Relaxed structures: CdZn3Se3Te

Shear strain was applied to CdZn3Se3Te between [010] and [100]. The strain is the decrease of the right angle between them, in hundredths of a radian. Indices refer to the conventional cell of the ordered crystal (Pmm2). On the tetragonal axes of the simpler crystal in which Se and Te aren't told apart, [010] is of the type <100> and [100] is of the type <100>. Only the atoms relaxed in the strained cells.

CdZn3Se3Te (Pmm2), +1.8% shear strain between [010] and [100], relaxed in PBE (VASP):
{"group": "P2", "cell": {"a": 4.214, "b": 11.95, "c": 4.215, "beta": 91.03}, "sites": [["Cd", "1d", 0.5, 0.2449, 0.5], ["Se", "1b", 0, 0.3825, 0.5], ["Se", "1b", 0, 0.8793, 0.5], ["Se", "1c", 0.5, 0.1078, 0], ["Te", "1c", 0.5, 0.6305, 0], ["Zn", "1a", 0, 0.4971, 0], ["Zn", "1a", 0, 0.9941, 0], ["Zn", "1d", 0.5, 0.7638, 0.5]]}

CdZn3Se3Te (Pmm2), +3.6% shear strain between [010] and [100], relaxed in PBE (VASP):
{"group": "P2", "cell": {"a": 4.214, "b": 11.95, "c": 4.216, "beta": 92.06}, "sites": [["Cd", "1d", 0.5, 0.2449, 0.5], ["Se", "1b", 0, 0.3825, 0.5], ["Se", "1b", 0, 0.8793, 0.5], ["Se", "1c", 0.5, 0.1078, 0], ["Te", "1c", 0.5, 0.6305, 0], ["Zn", "1a", 0, 0.4971, 0], ["Zn", "1a", 0, 0.9941, 0], ["Zn", "1d", 0.5, 0.7638, 0.5]]}

CdZn3Se3Te (Pmm2), +5.4% shear strain between [010] and [100], relaxed in PBE (VASP):
{"group": "P2", "cell": {"a": 4.215, "b": 11.95, "c": 4.217, "beta": 93.09}, "sites": [["Cd", "1d", 0.5, 0.2449, 0.5], ["Se", "1b", 0, 0.3825, 0.5], ["Se", "1b", 0, 0.8793, 0.5], ["Se", "1c", 0.5, 0.1078, 0], ["Te", "1c", 0.5, 0.6305, 0], ["Zn", "1a", 0, 0.4971, 0], ["Zn", "1a", 0, 0.9941, 0], ["Zn", "1d", 0.5, 0.7638, 0.5]]}
